Computed properties of Li5HBr3F (Cm)

Li5HBr3F was derived from Cs5HF4 (C2/m) by replacing 75% of the F by Br in an ordered pattern, then replacing Cs by Li.

r2SCAN: meta-GGA DFT (our DFT code), gave the structure
HSE06: hybrid DFT (our DFT code), relaxed for itself
PBEsol: plane-wave DFT (our DFT code), relaxed for itself

Computing times, on virtual CPUs of a shared AMD EPYC server
Method | k-points | One run
r2SCAN (our DFT code) | 8×8×8 | 3.3 min on 1 CPU
PBEsol (our DFT code) | 8×8×8 | 94 s on 1 CPU
RS-DDH (our DFT code) | 4×4×4 | 1.8 min on 1 CPU
HSE06 (our DFT code) | 4×4×4 | 86 s on 1 CPU
One run is the wall time to compute the 10-atom cell from scratch, at fixed geometry with those k-points, plus any analysis of its bands, orbitals and charges, which differs between methods. One run of RS-DDH (our DFT code) leaves out the run for its permittivity. Semilocal runs correct the energies, forces and stresses of HSE06 (our DFT code) for a coarse k-mesh, and a single run's time leaves them out.

An atom moved by 1.4 Å as the cell relaxed, so its bonds may not be those that it was built with. The cell's proportions changed by 25% as it relaxed. A machine-learned potential finds that this structure, once disturbed, distorts and gains at least 34 meV per atom. The formation energy's elemental references include the Br2 molecule. The HSE06 k-mesh is coarse, which can put its gap about 0.05 eV off.

The crystal is monoclinic, Cm (No. 8), with a = 12.531 Å, b = 3.563 Å, c = 8.991 Å, β = 107.3°. Its sites are H 2a (0.1036, 0, 0.638); Br 2a (0.1132, 0, 0.263), 2a (0.8469, 0, 0.643), 2a (0.3164, 0, 0.031); F 2a (0.5466, 0, 0.927); Li 2a (0.9781, 0, 0.977), 2a (0.2505, 0, 0.750), 2a (0.6816, 0, 0.086), 2a (0.5237, 0, 0.718), 2a (0.6394, 0, 0.467).

At 0 K, r2SCAN finds it unstable, with imaginary vibration at the zone centre (down to 347i cm⁻¹).

Property | r2SCAN | HSE06 | PBEsol
Band gap (eV) | 4.64 | 5.18 | 3.91
Formation energy (eV/atom) | −1.710 | −1.630 | −1.573
Volume per atom (Å³) | 19.17 | 19.23 | 18.69
Long-wavelength refractive index | 1.62 | n/a | 1.69

In r2SCAN the gap is indirect; the valence edge is mainly Br p; the conduction edge is mainly Li s and Li p. The hybrid RS-DDH in our DFT code disagrees on the band gap, giving 6.74 eV. Local-orbital PBEsol+D3(BJ) in the program SIESTA has no result, as its relaxation didn't settle in 14 steps.